Crystal record: Sn2SbGaTe5 (P3m1)

Sn2SbGaTe5 was modelled from Ge2SbGaTe5 (P3m1; itself made from Ge2Sb2Te5 by substitution) by replacing Ge by Sn.

rVV10: plane-wave DFT, gave the structure
r2SCAN+rVV10: meta-GGA DFT, at the rVV10 geometry

Computing times, on virtual CPUs of a shared Intel Xeon (Granite Rapids) server
Method | k-points | One run
rVV10 | 9×9×2 | 3.6 min on 1 CPU
r2SCAN+rVV10 | 9×9×2 | 86 s on 1 CPU
HSE03 | 5×5×1 | 3.1 min on 2 CPUs
One run is the wall time to compute the 9-atom cell from scratch, at fixed geometry with those k-points, plus any analysis of its bands, orbitals and charges, which differs between methods.

The density of states is a broadened average over interpolated bands, and can be 20% or more from the value at the Fermi level itself. The geometry comes from the rVV10 functional, which tends to make lattice constants too large, by up to about 3%.

The crystal is trigonal (P3m1). Its primitive cell in POSCAR format:
Sn2SbGaTe5
1.0
4.392 0 0
-2.196 3.8036 0
0 0 17.4132
Ga Sn Sb Te
1 2 1 5
Direct
0 0 0.3381
0.3333 0.6667 0.8929
0.6667 0.3333 0.1188
0 0 0.6647
0 0 0.0026
0.6667 0.3333 0.7817
0.3333 0.6667 0.2218
0.3333 0.6667 0.5663
0.6667 0.3333 0.4132

Property | rVV10 | r2SCAN+rVV10
Formation energy (eV/atom) | −0.199 | n/a
Volume per atom (Å³) | 32.32 | n/a
Density of states within 0.4 eV of E_F (states/eV per atom) | 0.43 | 0.37

It has no band gap in rVV10.